Trigonal Zn6Se2STe3 from first principles

Zn6Se2STe3 was modelled from Zn2SeTe (P3m1; itself made from ZnTe by substitution) by replacing 33.3% of the Se by S in an ordered pattern.

Method
PBE: plane-wave DFT (our DFT code), gave the structure
r2SCANh: hybrid DFT (our DFT code), at the PBE geometry
PET-MAD-S 1.6: machine-learned potential, relaxed for itself

Computing times, on virtual CPUs of a shared Intel Xeon (Granite Rapids) server
Method | k-points | One run
PBE (our DFT code) | 4×4×4 | 1.7 min on 1 CPU
r2SCAN+D4 (VASP) | 4×4×4 | not given
r2SCANh (our DFT code) | 2×2×2 | 5.8 min on 1 CPU
PET-MAD-S 1.6 | n/a | under 1 s on 1 CPU
One run is the wall time to compute the 12-atom cell from scratch, at fixed geometry with those k-points, plus any analysis of its bands, orbitals and charges, which differs between methods.

Spin-orbit coupling is left out of the properties listed below, though the crystal holds Te. The formation energy's elemental references include the S8 molecule.

Structure
The crystal is trigonal (P31m). Its primitive cell in extended XYZ format, in Å:
12
Lattice="0 0 6.8568 0 7.2335 0 -6.2644 -3.6168 0" pbc="T T T"
Zn -6.19 -1.248 6.733
Zn -4.176 2.497 6.733
Zn -2.162 -1.248 6.733
Zn -4.176 -2.411 3.644
Zn -2.088 1.206 3.527
Zn 0 4.822 3.527
S -4.176 -2.411 6.007
Se -2.088 1.206 6.005
Se 0 4.822 6.005
Te -6.24 -1.22 2.551
Te -4.176 2.439 2.551
Te -2.113 -1.22 2.551

Properties
Property | PBE | r2SCANh | PET-MAD-S 1.6
Band gap (eV) | 0.39 | 1.42 | n/a
Formation energy (eV/atom) | −0.559 | n/a | −0.708
Volume per atom (Å³) | 25.89 | n/a | 25.05
Bulk modulus (GPa) | 50 | n/a | 54
Harmonic-mean electron mass (m_e) | 0.091 | n/a | n/a

In PBE the gap is direct in this ordered cell; the valence edge is mainly Te p. The force field Stillinger-Weber disagrees on the bulk modulus, giving 84 GPa. Local-orbital PBE in the program CP2K has no result, as it failed a test of convergence.

Stability
At 0 K, PBE finds no imaginary vibration at the zone centre.